Crystal record: Ru2CoCu5 (P3m1)

Ru2CoCu5 was modelled from Ru2NiCu5 (P3m1; itself made from Cu by substitution) by replacing Ni by Co.

How was it computed?
VASP relaxed the cell in r2SCAN, with PBE PAW potentials (Co, Cu, Ru_pv), a 500 eV cutoff, Gaussian smearing of 0.1 eV. That geometry also served for PBEsol+SOC (VASP). A copy was also relaxed with PBEsol (GPAW).

Computing times, on virtual CPUs of a shared Intel Xeon server
Method | k-points | One run
r2SCAN (VASP) | 16×16×2 | not given
r2SCAN (GPAW) | 16×16×2 | 10 min on 8 CPUs
PBEsol (GPAW) | 16×16×2 | 12 min on 8 CPUs
PBEsol+SOC (VASP) | 16×16×2 | not given
r2SCAN+rVV10 (VASP) | 16×16×2 | not given
One run is the wall time to compute the 8-atom cell from scratch, at fixed geometry with those k-points, plus any analysis of its bands, orbitals and charges, which differs between methods.

r2SCAN tends to overstate a metal's moments. The density of states is a broadened average over interpolated bands, and can be 20% or more from the value at the Fermi level itself. The spins were started parallel, and another order may lie lower.

Where are the atoms?
data_Ru2CoCu5
_symmetry_space_group_name_H-M 'P3m1'
_symmetry_Int_Tables_number 156
_cell_length_a 2.589
_cell_length_b 2.589
_cell_length_c 16.828
_cell_angle_alpha 90
_cell_angle_beta 90
_cell_angle_gamma 120
loop_
_atom_site_label
_atom_site_fract_x
_atom_site_fract_y
_atom_site_fract_z
Co1 0.3333 0.6667 0.6898
Cu1 0 0 0.0557
Cu2 0 0 0.3159
Cu3 0.3333 0.6667 0.4375
Cu4 0 0 0.8122
Cu5 0.3333 0.6667 0.9342
Ru1 0.3333 0.6667 0.1858
Ru2 0 0 0.5688

What does the calculation predict?
Formation energy (eV/atom): r2SCAN gives 0.171, PBEsol gives 0.171
Spin moment per atom (μB): r2SCAN gives 0.38, PBEsol gives 0.14, PBEsol+SOC gives 0.17
Volume per atom (Å³): r2SCAN gives 12.22, PBEsol gives 11.97
Density of states at E_F (states/eV per atom): r2SCAN gives 0.62, PBEsol gives 0.87, PBEsol+SOC gives 0.91

It has no band gap in r2SCAN, and the states at the Fermi level are mainly Ru d and Cu d.

What is known of its stability?
At 0 K, the machine-learned potential PET-OMat-S finds no imaginary vibration at the zone centre. In r2SCAN it is unstable against its elements.